Relaxed structures: Sc2NbSi2

In Sc2NbSi2, one Sc atom in 12 was replaced by Zr, Hf or W. All runs used one cell of 30 atoms, in which the atoms and the lattice relaxed.

Sc2NbSi2 (P4/mbm), relaxed in HSE06:
{"group": "P4/mbm", "cell": {"a": 6.865, "c": 3.796}, "sites": [["Nb", "2b", 0, 0, 0.5], ["Sc", "4g", 0.1753, 0.6753, 0], ["Si", "4h", 0.1278, 0.3722, 0.5]]}

Zr substituting for Sc in Sc2NbSi2 (P4/mbm), 1 in 12, relaxed in r2SCAN:
{"group": "Amm2", "cell": {"a": 11.326, "b": 9.737, "c": 9.756}, "sites": [["Nb", "4e", 0.5, 0.2499, 0.7499], ["Nb", "8f", 0.1649, 0.249, 0.7491], ["Sc", "2a", 0, 0, 0.325], ["Sc", "4c", 0.3333, 0, 0.3237], ["Sc", "4c", 0.3333, 0, 0.6759], ["Sc", "4d", 0, 0.1754, 0.9998], ["Sc", "8f", 0.3335, 0.1762, 0.0002], ["Si", "2b", 0.5, 0, 0.1264], ["Si", "2b", 0.5, 0, 0.8738], ["Si", "4c", 0.1662, 0, 0.1268], ["Si", "4c", 0.1673, 0, 0.8751], ["Si", "4e", 0.5, 0.1262, 0.4998], ["Si", "8f", 0.1661, 0.126, 0.4994], ["Zr", "2a", 0, 0, 0.6781]]}

Zr substituting for Sc in Sc2NbSi2 (P4/mbm), 1 in 12, relaxed in PBEsol:
{"group": "Amm2", "cell": {"a": 11.109, "b": 9.689, "c": 9.706}, "sites": [["Nb", "4e", 0.5, 0.2499, 0.7499], ["Nb", "8f", 0.1651, 0.2491, 0.7492], ["Sc", "2a", 0, 0, 0.3253], ["Sc", "4c", 0.3333, 0, 0.3241], ["Sc", "4c", 0.3334, 0, 0.6755], ["Sc", "4d", 0, 0.175, 0.9996], ["Sc", "8f", 0.3335, 0.1758, 0.0003], ["Si", "2b", 0.5, 0, 0.1267], ["Si", "2b", 0.5, 0, 0.8734], ["Si", "4c", 0.1662, 0, 0.1272], ["Si", "4c", 0.1676, 0, 0.8748], ["Si", "4e", 0.5, 0.1266, 0.4998], ["Si", "8f", 0.1662, 0.1265, 0.4993], ["Zr", "2a", 0, 0, 0.6777]]}

Zr substituting for Sc in Sc2NbSi2 (P4/mbm), 1 in 12, relaxed in HSE06:
{"group": "Amm2", "cell": {"a": 11.374, "b": 9.697, "c": 9.718}, "sites": [["Nb", "4e", 0.5, 0.2498, 0.7498], ["Nb", "8f", 0.1648, 0.2489, 0.7489], ["Sc", "2a", 0, 0, 0.3256], ["Sc", "4c", 0.3333, 0, 0.3243], ["Sc", "4c", 0.3333, 0, 0.6751], ["Sc", "4d", 0, 0.1747, 0.9998], ["Sc", "8f", 0.3334, 0.1757, 0.0003], ["Si", "2b", 0.5, 0, 0.1277], ["Si", "2b", 0.5, 0, 0.8725], ["Si", "4c", 0.166, 0, 0.1281], ["Si", "4c", 0.167, 0, 0.8737], ["Si", "4e", 0.5, 0.1274, 0.4999], ["Si", "8f", 0.1659, 0.127, 0.4996], ["Zr", "2a", 0, 0, 0.6777]]}

Hf substituting for Sc in Sc2NbSi2 (P4/mbm), 1 in 12, relaxed in r2SCAN:
{"group": "Amm2", "cell": {"a": 11.31, "b": 9.733, "c": 9.747}, "sites": [["Hf", "2a", 0, 0, 0.6777], ["Nb", "4e", 0.5, 0.2499, 0.7498], ["Nb", "8f", 0.1635, 0.2487, 0.7491], ["Sc", "2a", 0, 0, 0.3249], ["Sc", "4c", 0.3329, 0, 0.3238], ["Sc", "4c", 0.3333, 0, 0.6759], ["Sc", "4d", 0, 0.1755, 0.9998], ["Sc", "8f", 0.333, 0.1763, 0.0001], ["Si", "2b", 0.5, 0, 0.1265], ["Si", "2b", 0.5, 0, 0.8739], ["Si", "4c", 0.1658, 0, 0.1265], ["Si", "4c", 0.1663, 0, 0.8743], ["Si", "4e", 0.5, 0.1263, 0.4997], ["Si", "8f", 0.1655, 0.1257, 0.5001]]}

Hf substituting for Sc in Sc2NbSi2 (P4/mbm), 1 in 12, relaxed in PBEsol:
{"group": "Amm2", "cell": {"a": 11.098, "b": 9.685, "c": 9.698}, "sites": [["Hf", "2a", 0, 0, 0.6774], ["Nb", "4e", 0.5, 0.2499, 0.7499], ["Nb", "8f", 0.1639, 0.2488, 0.7493], ["Sc", "2a", 0, 0, 0.3252], ["Sc", "4c", 0.333, 0, 0.3242], ["Sc", "4c", 0.3334, 0, 0.6756], ["Sc", "4d", 0, 0.1752, 0.9996], ["Sc", "8f", 0.3331, 0.1759, 0.0001], ["Si", "2b", 0.5, 0, 0.1268], ["Si", "2b", 0.5, 0, 0.8735], ["Si", "4c", 0.1659, 0, 0.127], ["Si", "4c", 0.1669, 0, 0.8742], ["Si", "4e", 0.5, 0.1267, 0.4997], ["Si", "8f", 0.1657, 0.1263, 0.4998]]}

Hf substituting for Sc in Sc2NbSi2 (P4/mbm), 1 in 12, relaxed in HSE06:
{"group": "Amm2", "cell": {"a": 11.366, "b": 9.693, "c": 9.711}, "sites": [["Hf", "2a", 0, 0, 0.6774], ["Nb", "4e", 0.5, 0.2499, 0.7498], ["Nb", "8f", 0.1635, 0.2487, 0.749], ["Sc", "2a", 0, 0, 0.3254], ["Sc", "4c", 0.333, 0, 0.3243], ["Sc", "4c", 0.3334, 0, 0.6752], ["Sc", "4d", 0, 0.1749, 0.9998], ["Sc", "8f", 0.3331, 0.1758, 0.0002], ["Si", "2b", 0.5, 0, 0.1279], ["Si", "2b", 0.5, 0, 0.8726], ["Si", "4c", 0.1658, 0, 0.1279], ["Si", "4c", 0.1666, 0, 0.8732], ["Si", "4e", 0.5, 0.1276, 0.4999], ["Si", "8f", 0.1655, 0.1268, 0.5]]}

W substituting for Sc in Sc2NbSi2 (P4/mbm), 1 in 12, relaxed in r2SCAN:
{"group": "Amm2", "cell": {"a": 11.188, "b": 9.71, "c": 9.7}, "sites": [["Nb", "4e", 0.5, 0.2499, 0.2501], ["Nb", "8f", 0.1548, 0.2464, 0.7486], ["Sc", "2a", 0, 0, 0.3274], ["Sc", "4c", 0.3307, 0, 0.3243], ["Sc", "4c", 0.3329, 0, 0.676], ["Sc", "4d", 0, 0.1743, 0.998], ["Sc", "8f", 0.3307, 0.1763, 0.9991], ["Si", "2b", 0.5, 0, 0.1267], ["Si", "2b", 0.5, 0, 0.875], ["Si", "4c", 0.1608, 0, 0.8702], ["Si", "4c", 0.1637, 0, 0.1257], ["Si", "4e", 0.5, 0.1265, 0.5003], ["Si", "8f", 0.1619, 0.124, 0.5031], ["W", "2a", 0, 0, 0.679]]}

W substituting for Sc in Sc2NbSi2 (P4/mbm), 1 in 12, relaxed in PBEsol:
{"group": "Amm2", "cell": {"a": 10.972, "b": 9.667, "c": 9.653}, "sites": [["Nb", "4e", 0.5, 0.2499, 0.2501], ["Nb", "8f", 0.1563, 0.2472, 0.749], ["Sc", "2a", 0, 0, 0.3278], ["Sc", "4c", 0.3311, 0, 0.3248], ["Sc", "4c", 0.3327, 0, 0.6757], ["Sc", "4d", 0, 0.1746, 0.9981], ["Sc", "8f", 0.3306, 0.1761, 0.999], ["Si", "2b", 0.5, 0, 0.1267], ["Si", "2b", 0.5, 0, 0.8744], ["Si", "4c", 0.161, 0, 0.8702], ["Si", "4c", 0.1638, 0, 0.1264], ["Si", "4e", 0.5, 0.1268, 0.5001], ["Si", "8f", 0.1623, 0.1246, 0.5029], ["W", "2a", 0, 0, 0.677]]}

W substituting for Sc in Sc2NbSi2 (P4/mbm), 1 in 12, relaxed in HSE06:
{"group": "Amm2", "cell": {"a": 11.23, "b": 9.667, "c": 9.668}, "sites": [["Nb", "4e", 0.5, 0.2499, 0.2501], ["Nb", "8f", 0.1532, 0.2458, 0.7483], ["Sc", "2a", 0, 0, 0.3279], ["Sc", "4c", 0.3306, 0, 0.3243], ["Sc", "4c", 0.3331, 0, 0.6752], ["Sc", "4d", 0, 0.1731, 0.9979], ["Sc", "8f", 0.3309, 0.1757, 0.9994], ["Si", "2b", 0.5, 0, 0.1284], ["Si", "2b", 0.5, 0, 0.8739], ["Si", "4c", 0.1611, 0, 0.8692], ["Si", "4c", 0.1633, 0, 0.1268], ["Si", "4e", 0.5, 0.1278, 0.5006], ["Si", "8f", 0.1618, 0.125, 0.5028], ["W", "2a", 0, 0, 0.6799]]}
